Cubic BaSc2Mg from first principles

BaSc2Mg was modelled from BaCa2Mg (Fm-3m) by replacing Ca by Sc.

Our DFT code relaxed the cell in r2SCAN, with our DFT code's soft PAW datasets, plane waves to 500 eV, Gaussian smearing of 0.1 eV. A copy was also relaxed with the hybrid HSE06 (our DFT code).

Computing times, on virtual CPUs of a shared AMD EPYC server
Method | k-points | One run
r2SCAN (our DFT code) | 7×7×7 | 20 s on 1 CPU
SCAN (VASP) | 7×7×7 | not given
HSE06 (our DFT code) | 6×6×6 | 30 s on 2 CPUs
One run is the wall time to compute the 4-atom cell from scratch, at fixed geometry with those k-points, plus any analysis of its bands, orbitals and charges, which differs between methods.

A machine-learned potential finds that this structure, once disturbed, distorts and gains at least 90 meV per atom. The plasma energy is the unscreened one, from the bands' slopes on the Fermi surface, which was sampled on a fine grid of its own, and not on the k-mesh. It is not the plasmon's energy, which is shifted by transitions between bands. Among metals that have been measured, Drude fits to optical data mostly come within 10% of such values for simple and noble metals. They are up to about 40% lower for transition metals and their compounds, and lower still for strongly correlated ones. The product ρλ of resistivity and mean free path follows from the Fermi surface alone, which was sampled on a fine grid of its own, and not on the k-mesh. It assumes one mean free path λ for all electrons, and gives neither ρ nor λ by itself. The smaller it is, the less resistivity a thin film's or wire's surfaces add. As a guide to real films it is rough: among metals that have been measured, fits to resistivity against thickness match it for some, and are larger for most, at times tenfold. HSE06 tends to make a metal's bands too wide and its moments too large, so a GGA is often nearer to measurement.

Method | Formation energy (eV/atom) | Volume per atom (Å³) | Drude plasma energy (mean over directions), in eV | Resistivity times mean free path, ρλ (mean over directions), in 10⁻¹⁶ Ω m²
r2SCAN | 0.349 | 29.32 | 2.45 | 16.3
HSE06 | 0.392 | 29.75 | n/a | n/a

It has no band gap in r2SCAN, and the states at the Fermi level are mainly Sc d. It has none in HSE06 either. LDA+SOC in the program VASP disagrees on the volume per atom, giving 26.46 Å³.

At 0 K, PBEsol in our DFT code finds no imaginary vibration at the zone centre, though the machine-learned potential PET-OMat-S finds it unstable, with imaginary vibration in a supercell of 32 atoms (down to 45i cm⁻¹). In r2SCAN it is unstable against its elements.

data_BaSc2Mg
_symmetry_space_group_name_H-M 'Fm-3m'
_symmetry_Int_Tables_number 225
_cell_length_a 7.77
_cell_length_b 7.77
_cell_length_c 7.77
_cell_angle_alpha 90
_cell_angle_beta 90
_cell_angle_gamma 90
loop_
_atom_site_label
_atom_site_fract_x
_atom_site_fract_y
_atom_site_fract_z
Mg1 0 0 0.5
Sc1 0.25 0.25 0.25
Ba1 0 0 0